Ga2B2P3Sb (R3m)

This crystal was built from Al2B2P3Sb (R3m; itself made from AlP by substitution) by replacing Al by Ga.

Method
We optimised the atoms and lattice with plane-wave r2SCAN in VASP, keeping the symmetry. We then ran the hybrid HSE06 (VASP) on the result. For comparison we relaxed it with PBEsol (VASP) and the machine-learned potential PET-MAD-S 1.6.

Computing times, on virtual CPUs of a shared Intel Xeon server
Method | k-points | One run
r2SCAN (VASP) | 11×11×11 | 3.8 min on 4 CPUs
PBEsol (VASP) | 11×11×11 | 3.7 min on 2 CPUs
LAK (VASP) | 11×11×11 | 8.8 min on 4 CPUs
v2-sregTM (VASP) | 11×11×11 | 5.6 min on 2 CPUs
RS-DDH (VASP) | 6×6×6 | 30 min on 16 CPUs
HSE06 (VASP) | 10×10×10 | 2 h on 16 CPUs
PET-MAD-S 1.6 | n/a | under 1 s on 1 CPU
One run is the wall time to compute the 8-atom cell from scratch, at fixed geometry with those k-points, plus any analysis of its bands, orbitals and charges, which differs between methods. HSE06 (VASP) takes its exact exchange from every second k-point along each axis. One run of RS-DDH (VASP) leaves out the run for its permittivity.

Spin-orbit coupling is left out of the properties listed below, though the crystal holds Sb. The formation energy's elemental references include orthorhombic P.

Structure
The crystal is trigonal (R3m). Its primitive cell in extended XYZ format, in Å:
8
Lattice="-3.6646 0 0 1.8323 -3.1736 0 1.8323 1.0579 12.0759" pbc="T T T"
B -1.832 -1.058 5.985
B 0 -2.116 3.417
Ga 0 -2.116 12.049
Ga 0 0 8.825
P 0 0 11.165
P 1.832 -1.058 7.945
P 0 -2.116 5.359
Sb 0 0 2.615

Properties
Property | Method and value
Band gap (eV) | r2SCAN gives 0.76, HSE06 gives 1.29, PBEsol gives 0.51
Formation energy (eV/atom) | r2SCAN gives −0.159, PBEsol gives −0.083, PET-MAD-S 1.6 gives −0.176
Volume per atom (Å³) | r2SCAN gives 17.56, PBEsol gives 17.36, PET-MAD-S 1.6 gives 17.44
Bulk modulus (GPa) | PET-MAD-S 1.6 gives 102
Harmonic-mean electron mass (m_e) | r2SCAN gives 0.226
Harmonic-mean hole mass (m_e) | r2SCAN gives 0.23, PBEsol gives 0.24

In r2SCAN the valence edge is mainly P p and B p.

Stability
At 0 K, PET-MAD-S 1.6 finds no imaginary vibration in a supercell of 32 atoms.